Computed properties of BaPbCu2Se2F2 (P4mm)

This crystal was modelled from EuCuSeF (P4/nmm) by making a 1 + 1 superlattice of Eu and Ba (100) planes, then replacing Eu by Pb.

We optimised the atoms and lattice with plane-wave PBEsol in VASP, keeping the symmetry. We then ran the hybrid HSE06 (VASP) and r2SCAN (VASP) on the result. For comparison we relaxed it with the machine-learned potential SevenNet-l3i5.

Computing times, on virtual CPUs of a shared Intel Xeon server
Method | k-points | One run
PBEsol (VASP) | 9×9×4 | 79 s on 6 CPUs
r2SCAN (VASP) | 9×9×4 | 3.2 min on 4 CPUs
MS-PBEl (VASP) | 9×9×4 | 4.2 min on 4 CPUs
HSE06 (VASP) | 8×8×4 | 26 min on 16 CPUs
HSE06+BSE (VASP) | 7×7×3 | 15 min on 16 CPUs
SevenNet-l3i5 | n/a | under 1 s on 1 CPU
One run is the wall time to compute the 8-atom cell from scratch, at fixed geometry with those k-points, plus any analysis of its bands, orbitals and charges, which differs between methods. HSE06 (VASP) takes its exact exchange from every second k-point along each axis. The time of a method with +BSE in its name includes its semilocal bands and screening, but not the run whose gap it borrows.

Spin-orbit coupling is left out of the properties listed below, though the crystal holds Pb. Optical values are for the mean permittivity over polarisations, from direct transitions, broadened by 0.1 eV or more, and lack excitons, local fields and phonons. They have a k-mesh of their own (14×14×6), which can leave them a few per cent off. For HSE06 they come from the transitions of PBEsol, all moved by the difference between the direct gaps, which can jump by a few tenths of an eV where that gap changes its k-point or its bands. The onset of absorption is not the band gap. In tests on known crystals, it was typically 23% too low in PBEsol and 8% too low in r2SCAN, but 9% too high with the hybrid HSE06. In tests on transparent crystals, the index at 589 nm was typically 11% too high in PBEsol and 6% too high in r2SCAN, and 3 or 4% off with the hybrid HSE06.

The crystal is tetragonal (P4mm). Its primitive cell in extended XYZ format, in Å:
8
Lattice="-4.0981 0 0 0 -4.0981 0 0 0 8.9252" pbc="T T T"
F 0 0 4.541
F -2.049 -2.049 4.541
Cu 0 0 8.853
Cu -2.049 -2.049 8.853
Se 0 -2.049 7.414
Se -2.049 0 1.343
Ba 0 -2.049 2.997
Pb -2.049 0 6.083

Ba has 4 F at 2.57 Å; Pb has 4 F at 2.56 Å.

At 0 K, SevenNet-l3i5 finds a vibration that is very soft or unstable.

Property | Method and value
Band gap (eV) | PBEsol gives 0.95, HSE06 gives 2.04, r2SCAN gives 1.38
Formation energy (eV/atom) | PBEsol gives −1.549, SevenNet-l3i5 gives −1.537
Volume per atom (Å³) | PBEsol gives 18.74, SevenNet-l3i5 gives 19.88
Onset of strong absorption (10 per μm), in eV | PBEsol gives 1.53, HSE06 gives 2.37, r2SCAN gives 1.93
Reflectance at 589 nm (%) | PBEsol gives 27.7, HSE06 gives 29.2, r2SCAN gives 30.0
Refractive index at 589 nm | PBEsol gives 3.07, HSE06 gives 3.35, r2SCAN gives 3.14

In PBEsol the gap is indirect; the valence edge is mainly Cu d and Se p.